Relaxed structures: ScS

In ScS, one S atom in 16 was replaced by B or F. All runs used one cell of 32 atoms, in which the atoms and the lattice relaxed.

B substituting for S in ScS (Fm-3m), 1 in 16, relaxed in r2SCAN:
{"group": "Im-3m", "cell": {"a": 10.4}, "sites": [["B", "2a", 0, 0, 0], ["S", "6b", 0, 0, 0.5], ["S", "24h", 0, 0.2501, 0.2501], ["Sc", "8c", 0.25, 0.25, 0.25], ["Sc", "12d", 0, 0.25, 0.5], ["Sc", "12e", 0, 0, 0.2305]]}

B substituting for S in ScS (Fm-3m), 1 in 16, relaxed in PBEsol:
{"group": "Im-3m", "cell": {"a": 10.272}, "sites": [["B", "2a", 0, 0, 0], ["S", "6b", 0, 0, 0.5], ["S", "24h", 0, 0.25, 0.25], ["Sc", "8c", 0.25, 0.25, 0.25], ["Sc", "12d", 0, 0.25, 0.5], ["Sc", "12e", 0, 0, 0.2328]]}

B substituting for S in ScS (Fm-3m), 1 in 16, relaxed in HSE06:
{"group": "Im-3m", "cell": {"a": 10.357}, "sites": [["B", "2a", 0, 0, 0], ["S", "6b", 0, 0, 0.5], ["S", "24h", 0, 0.2502, 0.2502], ["Sc", "8c", 0.25, 0.25, 0.25], ["Sc", "12d", 0, 0.25, 0.5], ["Sc", "12e", 0, 0, 0.2301]]}
